Relaxed structures: MgAuIn

One point defect at a time was put into MgAuIn: Au-on-Mg antisite; Au vacancy (next to 3 In and 6 Mg). The perfect cell has 27 atoms. Its lattice was held, and the atoms relaxed.

A neutral Au-on-Mg antisite in MgAuIn (P-62m), 27-atom cell, relaxed in r2SCAN (VASP):
{"group": "Amm2", "cell": {"a": 10.348, "b": 13.477, "c": 7.781}, "sites": [["Au", "2a", 0, 0, 0.3683], ["Au", "2a", 0, 0, 0.9752], ["Au", "4c", 0.3282, 0, 0.001], ["Au", "4e", 0.5, 0.1665, 0.5004], ["Au", "8f", 0.1725, 0.1733, 0.5053], ["In", "2b", 0.5, 0, 0.7191], ["In", "4c", 0.1644, 0, 0.697], ["In", "4e", 0.5, 0.1422, 0.1419], ["In", "8f", 0.161, 0.1383, 0.1515], ["Mg", "4c", 0.3363, 0, 0.3824], ["Mg", "4d", 0, 0.1912, 0.8121], ["Mg", "8f", 0.3324, 0.1899, 0.8102]]}

A neutral Au-on-Mg antisite in MgAuIn (P-62m), 27-atom cell, relaxed in PBEsol (VASP):
{"group": "Amm2", "cell": {"a": 10.259, "b": 13.427, "c": 7.752}, "sites": [["Au", "2a", 0, 0, 0.3724], ["Au", "2a", 0, 0, 0.9816], ["Au", "4c", 0.3287, 0, 0.9996], ["Au", "4e", 0.5, 0.1667, 0.4998], ["Au", "8f", 0.1696, 0.172, 0.5045], ["In", "2b", 0.5, 0, 0.7173], ["In", "4c", 0.1632, 0, 0.7002], ["In", "4e", 0.5, 0.1418, 0.1415], ["In", "8f", 0.1619, 0.1388, 0.1505], ["Mg", "4c", 0.334, 0, 0.3831], ["Mg", "4d", 0, 0.1911, 0.8117], ["Mg", "8f", 0.3322, 0.1907, 0.8093]]}

A neutral Au vacancy (next to 3 In and 6 Mg) in MgAuIn (P-62m), 27-atom cell, relaxed in r2SCAN (VASP):
{"group": "P-6", "cell": {"a": 7.781, "c": 10.348}, "sites": [["Au", "1b", 0, 0, 0.5], ["Au", "1c", "1/3", "2/3", 0], ["Au", "2g", 0, 0, 0.1547], ["Au", "2h", "1/3", "2/3", 0.3444], ["Au", "2i", "2/3", "1/3", 0.3255], ["In", "3j", 0.3249, 0.0385, 0], ["In", "6l", 0.2856, 0.0041, 0.3291], ["Mg", "3k", 0.383, 0.3794, 0.5], ["Mg", "6l", 0.022, 0.6322, 0.1703]]}

A neutral Au vacancy (next to 3 In and 6 Mg) in MgAuIn (P-62m), 27-atom cell, relaxed in PBEsol (VASP):
{"group": "P-6", "cell": {"a": 7.752, "c": 10.259}, "sites": [["Au", "1b", 0, 0, 0.5], ["Au", "1c", "1/3", "2/3", 0], ["Au", "2g", 0, 0, 0.1541], ["Au", "2h", "1/3", "2/3", 0.3466], ["Au", "2i", "2/3", "1/3", 0.3225], ["In", "3j", 0.3249, 0.0381, 0], ["In", "6l", 0.2847, 0.0034, 0.3294], ["Mg", "3k", 0.3863, 0.3792, 0.5], ["Mg", "6l", 0.0219, 0.6319, 0.1703]]}
